Relaxed structures: TiO2

In TiO2, one O atom in 16 was replaced by N, P or Cl. All runs used one cell of 24 atoms, in which the atoms and the lattice relaxed.

N substituting for O in TiO2 (P42/mnm), 1 in 16, spin-polarized, relaxed in PBEsol (Quantum ESPRESSO):
{"group": "Imm2", "cell": {"a": 6.494, "b": 11.799, "c": 6.523}, "sites": [["N", "2a", 0, 0, 0.6994], ["O", "2a", 0, 0, 0.3063], ["O", "2b", 0, 0.5, 0.3048], ["O", "2b", 0, 0.5, 0.6967], ["O", "4d", 0, 0.252, 0.6969], ["O", "4d", 0, 0.2537, 0.3018], ["O", "8e", 0.1951, 0.1255, 0.0015], ["O", "8e", 0.1973, 0.3761, 0.0008], ["Ti", "2a", 0, 0, 0.0022], ["Ti", "2b", 0, 0.5, 0.0004], ["Ti", "4d", 0, 0.1254, 0.4942], ["Ti", "4d", 0, 0.2496, 0.9974], ["Ti", "4d", 0, 0.3751, 0.5001]]}

P substituting for O in TiO2 (P42/mnm), 1 in 16, spin-polarized, relaxed in PBEsol (Quantum ESPRESSO):
{"group": "Imm2", "cell": {"a": 6.436, "b": 11.85, "c": 7.095}, "sites": [["O", "2a", 0, 0, 0.3247], ["O", "2b", 0, 0.5, 0.3308], ["O", "2b", 0, 0.5, 0.7021], ["O", "4d", 0, 0.2503, 0.6961], ["O", "4d", 0, 0.2626, 0.32], ["O", "8e", 0.1928, 0.1269, 0.021], ["O", "8e", 0.1935, 0.374, 0.9886], ["P", "2a", 0, 0, 0.724], ["Ti", "2a", 0, 0, 0.0547], ["Ti", "2b", 0, 0.5, 0.9543], ["Ti", "4d", 0, 0.1336, 0.4752], ["Ti", "4d", 0, 0.2482, 0.9527], ["Ti", "4d", 0, 0.376, 0.4914]]}

Cl substituting for O in TiO2 (P42/mnm), 1 in 16, spin-polarized, relaxed in PBEsol (Quantum ESPRESSO):
{"group": "Imm2", "cell": {"a": 6.447, "b": 11.908, "c": 6.771}, "sites": [["Cl", "2a", 0, 0, 0.7147], ["O", "2a", 0, 0, 0.3267], ["O", "2b", 0, 0.5, 0.3013], ["O", "2b", 0, 0.5, 0.6961], ["O", "4d", 0, 0.2479, 0.6897], ["O", "4d", 0, 0.2615, 0.298], ["O", "8e", 0.194, 0.1253, 0.018], ["O", "8e", 0.1949, 0.3734, 0.9872], ["Ti", "2a", 0, 0, 0.0587], ["Ti", "2b", 0, 0.5, 0.0023], ["Ti", "4d", 0, 0.1461, 0.4726], ["Ti", "4d", 0, 0.2495, 0.9775], ["Ti", "4d", 0, 0.3827, 0.5019]]}
